Trigonal FeNi5O8 from first principles

The starting structure is that of CuCo5O8 (R-3m), with Co replaced by Ni, and Cu replaced by Fe.

Method
VASP relaxed the atoms and the lattice in PBE+U, with PBE PAW potentials (O, Fe_pv, Ni_pv), a 520 eV cutoff, Gaussian smearing of 0.05 eV, U = 5.3 eV on Fe d, U = 6.2 eV on Ni d and 5×5×5 k-points along the computed cell's own vectors. r2SCAN was run once at that geometry, with no U, from the same starting spins. The spins are collinear and spin–orbit coupling is left out, so no moment has an orbital part. An atom's moment is the part within a sphere round it, so the atoms' moments needn't add up to the cell's. In a test, such moments on V to Ni lay typically 0.2 to 0.4 μB from measured ordered moments. In a test, a search of spin orders like the one below ended with antiparallel spins for three in four known antiferromagnets, and with parallel ones for seven in eight ferromagnets.

Computing times, on virtual CPUs of a shared Intel Xeon server
Method | k-points | Work | Runs | Total CPU time
PBE+U (VASP) | 5×5×5 | 1 cell of 14 atoms, relaxed | 23 | 14 h
r2SCAN (VASP) | 5×5×5 | 1 cell of 14 atoms, fixed geometry | 1 | 34 min
A total includes any relaxation, mostly from another method's geometry, and further runs for band edges, spin states, other properties or references, whose cells and meshes can differ.

In a metal, r2SCAN tends to overstate moments. The PBE+U formation energy is against the pure elements, each relaxed by the same method but with no U on Fe or Ni. It includes the fitted corrections of Wang et al. (2021) that the Materials Project uses: −0.687 eV for each O, −2.256 eV for each Fe and −2.541 eV for each Ni. In a test on known compounds, such values lay typically 0.05 eV per atom from measured enthalpies, and over 0.18 in one case of ten. It doesn't show whether the crystal is stable against other compounds.

Results
Net spin moment of the 14-atom cell: PBE+U gives 4.00 μB, r2SCAN gives 4.00 μB
Formation energy: PBE+U gives −1.157 eV/atom
Volume: PBE+U gives 10.40 Å³ per atom

In PBE+U the state given has antiparallel spins that don't cancel, and no gap or one of under 0.1 eV. Its spins started with sizes of 5 μB on Fe and 3 μB on Ni. The crystal was first relaxed from a start with parallel spins, and two other patterns of signs were then tried at that geometry. The lower lay 54 meV per atom of Fe or Ni below the first state, so it was relaxed in its turn and is the one given. The first had parallel spins, with a net moment of 12.00 μB for this cell. An order that wasn't tried may lie lower. The relaxation kept the symmetry of the atoms and their starting spins. Any distortions of under 0.02 Å were then averaged out.

Structure
The crystal is trigonal (R-3m). Its 14-atom cell in JSON:
{"lattice_angstrom": [[2.9378, 1.6962, 4.872], [-2.9378, 1.6962, 4.872], [0.0, -3.3923, 4.872]], "species": ["O", "O", "O", "O", "O", "O", "O", "O", "Fe", "Ni", "Ni", "Ni", "Ni", "Ni"], "fractional": [[0.263, 0.263, 0.263], [0.737, 0.737, 0.737], [0.2596, 0.7254, 0.2596], [0.7404, 0.7404, 0.2746], [0.7404, 0.2746, 0.7404], [0.2746, 0.7404, 0.7404], [0.7254, 0.2596, 0.2596], [0.2596, 0.2596, 0.7254], [0.5, 0.5, 0.5], [0.8721, 0.8721, 0.8721], [0.1279, 0.1279, 0.1279], [0.5, 0.5, 0.0], [0.0, 0.5, 0.5], [0.5, 0.0, 0.5]]}

Spin moments in μB, in the same order of atoms:
PBE+U: −0.23 −0.23 −0.08 −0.08 −0.08 −0.08 −0.08 −0.08 4.18 −1.84 −1.84 1.52 1.52 1.52
r2SCAN: −0.13 −0.13 0.00 0.00 0.00 0.00 0.00 0.00 3.95 −1.76 −1.76 1.28 1.28 1.28